Relaxed structures: PtNiGeSi

In PtNiGeSi, every Ni atom was replaced by Co or Pd. Each began in the structure of PtNiGeSi, and the atoms and the lattice relaxed within its symmetry.

PtCoGeSi (P21/m), relaxed in PBE (VASP):
{"group": "P2_1/m", "cell": {"a": 5.316, "b": 3.514, "c": 6.103, "beta": 90.41}, "sites": [["Co", "2e", 0.0019, 0.25, 0.7844], ["Ge", "2e", 0.2829, 0.75, 0.9209], ["Pt", "2e", 0.4955, 0.75, 0.3067], ["Si", "2e", 0.1631, 0.25, 0.4219]]}

PtPdGeSi (P21/m), relaxed in PBE (VASP):
{"group": "P2_1/m", "cell": {"a": 5.705, "b": 3.632, "c": 6.188, "beta": 90.05}, "sites": [["Ge", "2e", 0.3159, 0.25, 0.0844], ["Pd", "2e", 0.0027, 0.25, 0.7944], ["Pt", "2e", 0.495, 0.25, 0.6839], ["Si", "2e", 0.1898, 0.75, 0.5792]]}

PtPdGeSi (P21/m), held on the lattice of PtNiGeSi, relaxed in PBE (VASP):
{"group": "P2_1/m", "cell": {"a": 5.376, "b": 3.575, "c": 6.093, "beta": 90.03}, "sites": [["Ge", "2e", 0.3227, 0.75, 0.915], ["Pd", "2e", 0.0044, 0.25, 0.8034], ["Pt", "2e", 0.4902, 0.75, 0.3196], ["Si", "2e", 0.1761, 0.25, 0.4207]]}
